Relaxed structures: CaPd2Sn

In CaPd2Sn, one Sn atom in 8 was replaced by Zn, Ge or Pb. All runs used one cell of 32 atoms, in which the atoms and the lattice relaxed.

CaPd2Sn (P63/mmc), relaxed in r2SCAN+SOC:
{"group": "P6_3/mmc", "cell": {"a": 4.568, "c": 9.23}, "sites": [["Ca", "2c", "1/3", "2/3", 0.25], ["Pd", "4f", "1/3", "2/3", 0.5704], ["Sn", "2a", 0, 0, 0]]}

CaPd2Sn (P63/mmc), relaxed in HSE06:
{"group": "P6_3/mmc", "cell": {"a": 4.589, "c": 9.314}, "sites": [["Ca", "2c", "1/3", "2/3", 0.25], ["Pd", "4f", "1/3", "2/3", 0.5646], ["Sn", "2a", 0, 0, 0]]}

Zn substituting for Sn in CaPd2Sn (P63/mmc), 1 in 8, relaxed in r2SCAN:
{"group": "P-3m1", "cell": {"a": 9.08, "c": 9.241}, "sites": [["Ca", "2d", "1/3", "2/3", 0.2473], ["Ca", "6i", 0.1638, 0.3276, 0.7505], ["Pd", "2d", "1/3", "2/3", 0.5739], ["Pd", "2d", "1/3", "2/3", 0.9203], ["Pd", "6i", 0.1641, 0.3281, 0.0679], ["Pd", "6i", 0.167, 0.334, 0.4278], ["Sn", "1b", 0, 0, 0.5], ["Sn", "3e", 0, 0.5, 0], ["Sn", "3f", 0, 0.5, 0.5], ["Zn", "1a", 0, 0, 0]]}

Zn substituting for Sn in CaPd2Sn (P63/mmc), 1 in 8, relaxed in PBEsol:
{"group": "P-3m1", "cell": {"a": 9.017, "c": 9.099}, "sites": [["Ca", "2d", "1/3", "2/3", 0.753], ["Ca", "6i", 0.1636, 0.3272, 0.2492], ["Pd", "2d", "1/3", "2/3", 0.0822], ["Pd", "2d", "1/3", "2/3", 0.4234], ["Pd", "6i", 0.1641, 0.3281, 0.9289], ["Pd", "6i", 0.167, 0.3339, 0.5749], ["Sn", "1b", 0, 0, 0.5], ["Sn", "3e", 0, 0.5, 0], ["Sn", "3f", 0, 0.5, 0.5], ["Zn", "1a", 0, 0, 0]]}

Zn substituting for Sn in CaPd2Sn (P63/mmc), 1 in 8, relaxed in HSE06:
{"group": "P-3m1", "cell": {"a": 9.121, "c": 9.332}, "sites": [["Ca", "2d", "1/3", "2/3", 0.752], ["Ca", "6i", 0.164, 0.3279, 0.2502], ["Pd", "2d", "1/3", "2/3", 0.0765], ["Pd", "2d", "1/3", "2/3", 0.4318], ["Pd", "6i", 0.1653, 0.3306, 0.9369], ["Pd", "6i", 0.167, 0.3339, 0.5666], ["Sn", "1b", 0, 0, 0.5], ["Sn", "3e", 0, 0.5, 0], ["Sn", "3f", 0, 0.5, 0.5], ["Zn", "1a", 0, 0, 0]]}

Ge substituting for Sn in CaPd2Sn (P63/mmc), 1 in 8, relaxed in r2SCAN:
{"group": "P-3m1", "cell": {"a": 9.081, "c": 9.267}, "sites": [["Ca", "2d", "1/3", "2/3", 0.7512], ["Ca", "6i", 0.1647, 0.3293, 0.2493], ["Ge", "1a", 0, 0, 0], ["Pd", "2d", "1/3", "2/3", 0.0698], ["Pd", "2d", "1/3", "2/3", 0.4276], ["Pd", "6i", 0.1619, 0.3238, 0.932], ["Pd", "6i", 0.1668, 0.3336, 0.5705], ["Sn", "1b", 0, 0, 0.5], ["Sn", "3e", 0, 0.5, 0], ["Sn", "3f", 0, 0.5, 0.5]]}

Ge substituting for Sn in CaPd2Sn (P63/mmc), 1 in 8, relaxed in PBEsol:
{"group": "P-3m1", "cell": {"a": 9.015, "c": 9.117}, "sites": [["Ca", "2d", "1/3", "2/3", 0.7517], ["Ca", "6i", 0.1649, 0.3298, 0.2495], ["Ge", "1a", 0, 0, 0], ["Pd", "2d", "1/3", "2/3", 0.0742], ["Pd", "2d", "1/3", "2/3", 0.4243], ["Pd", "6i", 0.1617, 0.3235, 0.9286], ["Pd", "6i", 0.1668, 0.3336, 0.5742], ["Sn", "1b", 0, 0, 0.5], ["Sn", "3e", 0, 0.5, 0], ["Sn", "3f", 0, 0.5, 0.5]]}

Ge substituting for Sn in CaPd2Sn (P63/mmc), 1 in 8, relaxed in HSE06:
{"group": "P-3m1", "cell": {"a": 9.122, "c": 9.341}, "sites": [["Ca", "2d", "1/3", "2/3", 0.2494], ["Ca", "6i", 0.1647, 0.3294, 0.751], ["Ge", "1a", 0, 0, 0], ["Pd", "2d", "1/3", "2/3", 0.567], ["Pd", "2d", "1/3", "2/3", 0.9365], ["Pd", "6i", 0.1622, 0.3244, 0.0631], ["Pd", "6i", 0.1668, 0.3336, 0.4352], ["Sn", "1b", 0, 0, 0.5], ["Sn", "3e", 0, 0.5, 0], ["Sn", "3f", 0, 0.5, 0.5]]}

Pb substituting for Sn in CaPd2Sn (P63/mmc), 1 in 8, relaxed in r2SCAN:
{"group": "P-3m1", "cell": {"a": 9.165, "c": 9.186}, "sites": [["Ca", "2d", "1/3", "2/3", 0.2504], ["Ca", "6i", 0.1674, 0.3349, 0.7497], ["Pb", "1a", 0, 0, 0], ["Pd", "2d", "1/3", "2/3", 0.5707], ["Pd", "2d", "1/3", "2/3", 0.9273], ["Pd", "6i", 0.1666, 0.3331, 0.4284], ["Pd", "6i", 0.1697, 0.3394, 0.0733], ["Sn", "1b", 0, 0, 0.5], ["Sn", "3e", 0, 0.5, 0], ["Sn", "3f", 0, 0.5, 0.5]]}

Pb substituting for Sn in CaPd2Sn (P63/mmc), 1 in 8, relaxed in PBEsol:
{"group": "P-3m1", "cell": {"a": 9.106, "c": 9.013}, "sites": [["Ca", "2d", "1/3", "2/3", 0.7492], ["Ca", "6i", 0.1673, 0.3346, 0.2501], ["Pb", "1a", 0, 0, 0], ["Pd", "2d", "1/3", "2/3", 0.0761], ["Pd", "2d", "1/3", "2/3", 0.4251], ["Pd", "6i", 0.1666, 0.3331, 0.5752], ["Pd", "6i", 0.1697, 0.3393, 0.9228], ["Sn", "1b", 0, 0, 0.5], ["Sn", "3e", 0, 0.5, 0], ["Sn", "3f", 0, 0.5, 0.5]]}

Pb substituting for Sn in CaPd2Sn (P63/mmc), 1 in 8, relaxed in r2SCAN+SOC:
{"group": "P-3m1", "cell": {"a": 9.162, "c": 9.186}, "sites": [["Ca", "2d", "1/3", "2/3", 0.7496], ["Ca", "6i", 0.1672, 0.3344, 0.2502], ["Pb", "1a", 0, 0, 0], ["Pd", "2d", "1/3", "2/3", 0.0728], ["Pd", "2d", "1/3", "2/3", 0.429], ["Pd", "6i", 0.1666, 0.3332, 0.5715], ["Pd", "6i", 0.1697, 0.3394, 0.9269], ["Sn", "1b", 0, 0, 0.5], ["Sn", "3e", 0, 0.5, 0], ["Sn", "3f", 0, 0.5, 0.5]]}

Pb substituting for Sn in CaPd2Sn (P63/mmc), 1 in 8, relaxed in HSE06:
{"group": "P-3m1", "cell": {"a": 9.205, "c": 9.279}, "sites": [["Ca", "2d", "1/3", "2/3", 0.75], ["Ca", "6i", 0.1675, 0.335, 0.2506], ["Pb", "1a", 0, 0, 0], ["Pd", "2d", "1/3", "2/3", 0.0672], ["Pd", "2d", "1/3", "2/3", 0.4356], ["Pd", "6i", 0.1666, 0.3331, 0.5654], ["Pd", "6i", 0.1694, 0.3389, 0.9336], ["Sn", "1b", 0, 0, 0.5], ["Sn", "3e", 0, 0.5, 0], ["Sn", "3f", 0, 0.5, 0.5]]}
